Crystal record: BaFeO2H (P4/mmm)

This crystal was derived from BaVO2H (P4/mmm) by replacing V by Fe.

Structure relaxed by PBEsol in the program VASP. Relaxed separately: the machine-learned potential MACE-MPA-0.

Computing times, on virtual CPUs of a shared Intel Xeon server
Method | k-points | One run
PBEsol (VASP) | 10×10×10 | 2.6 min on 1 CPU
MACE-MPA-0 | n/a | under 1 s on 1 CPU
One run is the wall time to compute the 5-atom cell from scratch, at fixed geometry with those k-points, plus any analysis of its bands, orbitals and charges, which differs between methods.

The density of states is a broadened average over interpolated bands, and can be 20% or more from the value at the Fermi level itself. Bulk BaFeO2H was computed with parallel spins. At its relaxed geometry under PBEsol, the lower of two antiparallel starts ends about 100 meV per magnetic atom higher, and no other order was tried.

The crystal is tetragonal (P4/mmm). Its primitive cell in extended XYZ format, in Å:
5
Lattice="3.8847 0 0 0 3.8847 0 0 0 3.8158" pbc="T T T"
H 1.942 1.942 0
O 0 1.942 1.908
O 1.942 0 1.908
Fe 1.942 1.942 1.908
Ba 0 0 0

At 0 K, MACE-MPA-0 finds it unstable, with imaginary vibration in a supercell of 40 atoms (down to 60i cm⁻¹).

Property | Method and value
Formation energy (eV/atom) | PBEsol gives −1.580
Spin moment per atom (μB) | PBEsol gives 0.59
Volume per atom (Å³) | PBEsol gives 11.52, MACE-MPA-0 gives 12.89
Bulk modulus (GPa) | PBEsol gives 124, MACE-MPA-0 gives 118
Density of states at E_F (states/eV per atom) | PBEsol gives 0.43
Shear modulus (GPa) | PBEsol gives 84, MACE-MPA-0 gives 64
Debye temperature from elasticity (K) | PBEsol gives 523, MACE-MPA-0 gives 470

It has no band gap in PBEsol, and the states at the Fermi level are mainly Fe d. The hybrid HSE06 in the program VASP has no result, as it failed a test of convergence. PBEsol+DMFT in the program w2dynamics has no result, as its moments came out too far above those with which the cell was relaxed.